CsMnSnF7 (Cmcm)

The starting structure is that of RbMnZrF7 (Cmcm), with Zr replaced by Sn, and Rb replaced by Cs.

VASP relaxed the atoms and the lattice in PBE+U, with PBE PAW potentials (F, Mn_pv, Sn_d, Cs_sv), a 520 eV cutoff, Gaussian smearing of 0.05 eV, U = 3.9 eV on Mn d and 4×4×3 k-points along the computed cell's own vectors. r2SCAN was run once at that geometry, with no U, from the same starting spins. The spins are collinear and spin–orbit coupling is left out, so no moment has an orbital part. An atom's moment is the part within a sphere round it, so the atoms' moments needn't add up to the cell's. In a test, such moments on V to Ni lay typically 0.2 to 0.4 μB from measured ordered moments. In a test, a search of spin orders like the one below ended with antiparallel spins for three in four known antiferromagnets, and with parallel ones for seven in eight ferromagnets.

Computing times, on virtual CPUs of a shared server
Method | k-points | Work | Runs | Total CPU time
PBE+U (VASP) | 4×4×3 | 1 cell of 20 atoms, relaxed | 4 | 97 min
r2SCAN (VASP) | 4×4×3 | 1 cell of 20 atoms, fixed geometry | 1 | 53 min
A total includes any relaxation, mostly from another method's geometry, and further runs for band edges, spin states, other properties or references, whose cells and meshes can differ.

The PBE+U formation energy is against the pure elements, each relaxed by the same method but with no U on Mn. It includes the fitted corrections of Wang et al. (2021) that the Materials Project uses: −0.462 eV for each F and −1.668 eV for each Mn. In a test on known compounds, such values lay typically 0.05 eV per atom from measured enthalpies, and over 0.18 in one case of ten. It doesn't show whether the crystal is stable against other compounds.

Property | Method and value
Net spin moment of the 20-atom cell | PBE+U gives 0.00 μB, r2SCAN gives 0.00 μB
Formation energy | PBE+U gives −2.953 eV/atom
Volume | PBE+U gives 16.24 Å³ per atom

In PBE+U the state given has antiparallel spins that cancel, and a gap at the computed k-points. Its spins started with sizes of 5 μB on Mn. The crystal was first relaxed from a start with parallel spins, and one other pattern of signs was then tried at that geometry. That lay 1 meV per atom of Mn below the first state, so it was relaxed in its turn and is the one given. The first had parallel spins, with a net moment of 10.00 μB for this cell. So small a difference leaves the true order open. The relaxation kept the symmetry of the atoms and their starting spins. Any distortions of under 0.02 Å were then averaged out.

The crystal is orthorhombic (Cmcm). Its 20-atom cell in extended XYZ format, in Å:
20
Lattice="3.3359 -5.7498 0 3.3359 5.7498 0 0 0 8.4649" pbc="T T T"
F 4.666 -1.672 6.349
F 2.006 1.672 2.116
F 2.114 1.814 6.349
F 3.336 -3.518 4.141
F 2.006 -1.672 6.349
F 3.336 -3.518 0.092
F 3.336 3.518 8.373
F 4.558 -1.814 2.116
F 4.666 1.672 2.116
F 3.336 -5.653 2.116
F 3.336 5.653 6.349
F 3.336 3.518 4.324
F 4.558 1.814 6.349
F 2.114 -1.814 2.116
Mn 3.336 3.594 2.116
Mn 3.336 -3.594 6.349
Sn 3.336 -3.573 2.116
Sn 3.336 3.573 6.349
Cs 3.336 0 4.232
Cs 3.336 0 0

Spin moments in μB, in the same order of atoms:
PBE+U: −0.01 0.01 −0.01 −0.01 −0.01 −0.01 0.01 0.01 0.01 0.01 −0.01 0.01 −0.01 0.01 4.69 −4.69 0.00 0.00 0.00 0.00
r2SCAN: −0.02 0.02 −0.02 −0.01 −0.02 −0.01 0.01 0.02 0.02 0.01 −0.01 0.01 −0.02 0.02 4.64 −4.64 −0.01 0.01 0.00 0.00